Relaxed structures: CaHfNi2

The amount of Cd in CaHfNi2 was varied, by putting it in place of one Ca atom in cells of 32 and 16 atoms. In each cell the atoms and the lattice relaxed.

CaHfNi2 (P4/mmm), relaxed in r2SCAN (VASP):
{"group": "P4/mmm", "cell": {"a": 3.23, "c": 6.846}, "sites": [["Ca", "1a", 0, 0, 0], ["Hf", "1b", 0, 0, 0.5], ["Ni", "2h", 0.5, 0.5, 0.3071]]}

CaHfNi2 (P4/mmm), relaxed in PBEsol (VASP):
{"group": "P4/mmm", "cell": {"a": 3.212, "c": 6.772}, "sites": [["Ca", "1a", 0, 0, 0], ["Hf", "1b", 0, 0, 0.5], ["Ni", "2h", 0.5, 0.5, 0.3058]]}

CaHfNi2 (P4/mmm), relaxed in optPBE-vdW (VASP):
{"group": "P4/mmm", "cell": {"a": 3.263, "c": 6.856}, "sites": [["Ca", "1a", 0, 0, 0], ["Hf", "1b", 0, 0, 0.5], ["Ni", "2h", 0.5, 0.5, 0.3039]]}

Cd substituting for Ca in CaHfNi2 (P4/mmm), 12.5% Cd, relaxed in r2SCAN (VASP):
{"group": "I4/mmm", "cell": {"a": 9.089, "c": 13.62}, "sites": [["Ca", "2b", 0, 0, 0.5], ["Ca", "4c", 0, 0.5, 0], ["Ca", "8h", 0.2426, 0.2426, 0], ["Cd", "2a", 0, 0, 0], ["Hf", "4d", 0, 0.5, 0.25], ["Hf", "4e", 0, 0, 0.2441], ["Hf", "8f", 0.25, 0.25, 0.25], ["Ni", "16n", 0, 0.2477, 0.3463], ["Ni", "16n", 0, 0.2488, 0.1504]]}

Cd substituting for Ca in CaHfNi2 (P4/mmm), 12.5% Cd, relaxed in PBEsol (VASP):
{"group": "I4/mmm", "cell": {"a": 9.041, "c": 13.46}, "sites": [["Ca", "2b", 0, 0, 0.5], ["Ca", "4c", 0, 0.5, 0], ["Ca", "8h", 0.2431, 0.2431, 0], ["Cd", "2a", 0, 0, 0], ["Hf", "4d", 0, 0.5, 0.25], ["Hf", "4e", 0, 0, 0.244], ["Hf", "8f", 0.25, 0.25, 0.25], ["Ni", "16n", 0, 0.2476, 0.3468], ["Ni", "16n", 0, 0.2489, 0.1495]]}

Cd substituting for Ca in CaHfNi2 (P4/mmm), 12.5% Cd, relaxed in optPBE-vdW (VASP):
{"group": "I4/mmm", "cell": {"a": 9.19, "c": 13.657}, "sites": [["Ca", "2b", 0, 0, 0.5], ["Ca", "4c", 0, 0.5, 0], ["Ca", "8h", 0.2426, 0.2426, 0], ["Cd", "2a", 0, 0, 0], ["Hf", "4d", 0, 0.5, 0.25], ["Hf", "4e", 0, 0, 0.2439], ["Hf", "8f", 0.25, 0.25, 0.25], ["Ni", "16n", 0, 0.2475, 0.3481], ["Ni", "16n", 0, 0.2507, 0.1497]]}

Cd substituting for Ca in CaHfNi2 (P4/mmm), 25% Cd, relaxed in r2SCAN (VASP):
{"group": "I4/mmm", "cell": {"a": 6.404, "c": 13.446}, "sites": [["Ca", "2b", 0, 0, 0.5], ["Ca", "4c", 0, 0.5, 0], ["Cd", "2a", 0, 0, 0], ["Hf", "4d", 0, 0.5, 0.25], ["Hf", "4e", 0, 0, 0.2477], ["Ni", "16m", 0.2485, 0.2485, 0.1502]]}

Cd substituting for Ca in CaHfNi2 (P4/mmm), 25% Cd, relaxed in PBEsol (VASP):
{"group": "I4/mmm", "cell": {"a": 6.37, "c": 13.302}, "sites": [["Ca", "2b", 0, 0, 0.5], ["Ca", "4c", 0, 0.5, 0], ["Cd", "2a", 0, 0, 0], ["Hf", "4d", 0, 0.5, 0.25], ["Hf", "4e", 0, 0, 0.2468], ["Ni", "16m", 0.2496, 0.2496, 0.1495]]}

Cd substituting for Ca in CaHfNi2 (P4/mmm), 25% Cd, relaxed in optPBE-vdW (VASP):
{"group": "I4/mmm", "cell": {"a": 6.478, "c": 13.537}, "sites": [["Ca", "2b", 0, 0, 0.5], ["Ca", "4c", 0, 0.5, 0], ["Cd", "2a", 0, 0, 0], ["Hf", "4d", 0, 0.5, 0.25], ["Hf", "4e", 0, 0, 0.2433], ["Ni", "16m", 0.2455, 0.2455, 0.3503]]}
